Crystal record: Ni2ZrGeN4 (Cm)

Ni2ZrGeN4 was modelled from Sn2ZrGeN4 (Cm; itself made from SnGeN2 by substitution) by replacing Sn by Pb, then replacing Pb by Ni.

How was it computed?
Structure relaxed by PBEsol in the program VASP.

Computing times, on virtual CPUs of a shared server
Method | k-points | One run
PBEsol (VASP) | 8×8×9 | 3 min on 4 CPUs
One run is the wall time to compute the 8-atom cell from scratch, at fixed geometry with those k-points, plus any analysis of its bands, orbitals and charges, which differs between methods.

An atom moved by 1.0 Å as the cell relaxed, so its bonds may not be those that it was built with. A machine-learned potential finds that this structure, once disturbed, distorts and gains at least 188 meV per atom. The density of states is a broadened average over interpolated bands, and can be 20% or more from the value at the Fermi level itself. The properties listed below are for a state with no moment on Ni.

Where are the atoms?
The crystal is monoclinic (Cm). Its primitive cell in POSCAR format:
Ni2ZrGeN4
1.0
-2.5639 2.7108 -4.2216
2.5639 2.7108 -4.2216
0 -5.5797 -0.0017
N Ge Zr Ni
4 1 1 2
Direct
0.6112 0.6112 0.925
0.4042 0.4042 0.2686
0.9835 0.5092 0.5732
0.5092 0.9835 0.5732
0.6032 0.6032 0.5934
0.4021 0.4021 0.8999
0.2454 0.2454 0.3468
0.7413 0.7413 0.3198

What does the calculation predict?
Method | Formation energy (eV/atom) | Volume per atom (Å³) | Density of states at E_F (states/eV per atom)
PBEsol | −0.014 | 15.10 | 0.37

It has no band gap in PBEsol, and the states at the Fermi level are mainly Ni d. In GPAW, PBEsol gives a formation energy of 0.027 eV/atom. Local-orbital optB88-vdW in the program SIESTA disagrees on the formation energy, giving −0.149 eV/atom. The machine-learned potential MACE-MPA-0 has no result, as it relaxes the crystal to another structure.